Zr6Zn5In (Immm)

The starting structure is a calculated one from the Alexandria database (agm006103483).

Structure relaxed by r2SCAN in our DFT code. Also run on that structure: the hybrid HSE06 (our DFT code). Relaxed separately: PBEsol (our DFT code) and the machine-learned potential SevenNet-l3i5.

Computing times, on virtual CPUs of a shared AMD EPYC server
Method | k-points | One run
r2SCAN (our DFT code) | 7×7×7 | 2.2 min on 1 CPU
r2SCAN (GPAW) | 7×7×7 | not given
PBEsol (our DFT code) | 7×7×7 | 76 s on 1 CPU
r2SCAN+SOC (our DFT code) | 7×7×7 | 3.4 min on 4 CPUs
HSE06 (our DFT code) | 7×7×7 | 2.1 min on 16 CPUs
HSEsol (our DFT code) | 7×7×7 | 2.6 min on 16 CPUs
SevenNet-l3i5 | n/a | under 1 s on 1 CPU
One run is the wall time to compute the 12-atom cell from scratch, at fixed geometry with those k-points, plus any analysis of its bands, orbitals and charges, which differs between methods.

HSE06 tends to make a metal's bands too wide and its moments too large, so a GGA is often nearer to measurement. The density of states is a broadened average over interpolated bands, and can be 20% or more from the value at the Fermi level itself.

data_Zr6Zn5In
_symmetry_space_group_name_H-M 'Immm'
_symmetry_Int_Tables_number 71
_cell_length_a 4.509
_cell_length_b 7.466
_cell_length_c 13.538
_cell_angle_alpha 90
_cell_angle_beta 90
_cell_angle_gamma 90
loop_
_atom_site_label
_atom_site_fract_x
_atom_site_fract_y
_atom_site_fract_z
Zn1 0.5 0 0
Zn2 0 0 0.172
Zn3 0 0.5 0.1629
Zr1 0 0.2348 0
Zr2 0 0.2576 0.3309
In1 0 0 0.5

Property | r2SCAN | HSE06 | PBEsol | SevenNet-l3i5
Formation energy (eV/atom) | −0.308 | n/a | −0.290 | −0.276
Volume per atom (Å³) | 18.99 | n/a | 18.39 | 19.28
Bulk modulus (GPa) | n/a | n/a | 111 | 105
Density of states within 0.4 eV of E_F (states/eV per atom) | 0.62 | 0.48 | 0.76 | n/a
Shear modulus (GPa) | n/a | n/a | 39 | 29
Debye temperature from elasticity (K) | n/a | n/a | 291 | 253
Highest phonon at Γ (cm⁻¹) | n/a | n/a | 221 | 189

It has no band gap in r2SCAN, and the states at the Fermi level are mainly Zr d. It has none in HSE06 or HSEsol either.

At 0 K, PBEsol finds no imaginary vibration at the zone centre.